Relaxed structures: MoVS2Se2

In MoVS2Se2, every Mo atom was replaced by Ti, W or Re. Each began in the structure of MoVS2Se2, and the atoms and the lattice relaxed within its symmetry.

ReVS2Se2 (P3m1), unstable to distortion according to a learned potential, relaxed in PBE+D3(BJ) (VASP):
{"group": "P3m1", "cell": {"a": 3.191, "c": 11.854}, "sites": [["Re", "1c", "2/3", "1/3", 0.2533], ["S", "1a", 0, 0, 0.3796], ["S", "1c", "2/3", "1/3", 0.8802], ["Se", "1a", 0, 0, 0.104], ["Se", "1c", "2/3", "1/3", 0.6223], ["V", "1a", 0, 0, 0.7606]]}
